Relaxed structures: GaVCSn

In GaVCSn, every Ga atom was replaced by B, Ti, In or Tl. Each began in the structure of GaVCSn, and the atoms and the lattice relaxed within its symmetry.

GaVCSn (P3m1), spin-polarized, unstable to distortion according to a learned potential, relaxed in PBE (VASP):
{"group": "P3m1", "cell": {"a": 3.298, "c": 7.349}, "sites": [["C", "1b", "1/3", "2/3", 0.8688], ["Ga", "1c", "2/3", "1/3", 0.9391], ["Sn", "1c", "2/3", "1/3", 0.3201], ["V", "1b", "1/3", "2/3", 0.6219]]}

TiVCSn (P3m1), held on the lattice of GaVCSn, relaxed in PBE (VASP):
{"group": "P3m1", "cell": {"a": 3.298, "c": 7.348}, "sites": [["C", "1b", "1/3", "2/3", 0.866], ["Sn", "1c", "2/3", "1/3", 0.3241], ["Ti", "1c", "2/3", "1/3", 0.9428], ["V", "1b", "1/3", "2/3", 0.6171]]}
